Relaxed structures: RuH3

Hydrostatic pressure was applied to RuH3. The atoms and the lattice relaxed at each pressure.

RuH3 (R-3c), at 4 GPa, spin-polarized, relaxed in PBE (VASP):
{"group": "R-3c", "cell": {"a": 4.349, "c": 9.054}, "sites": [["H", "18e", 0, 0.2829, 0.75], ["Ru", "6b", 0, 0, 0]]}

RuH3 (R-3c), at 8 GPa, spin-polarized, relaxed in PBE (VASP):
{"group": "R-3c", "cell": {"a": 4.379, "c": 8.578}, "sites": [["H", "18e", 0, 0.2786, 0.75], ["Ru", "6b", 0, 0, 0]]}

RuH3 (R-3c), at 12 GPa, spin-polarized, relaxed in PBE (VASP):
{"group": "R-3c", "cell": {"a": 4.902, "c": 6.005}, "sites": [["H", "18e", 0, 0.2499, 0.75], ["Ru", "6b", 0, 0, 0]]}
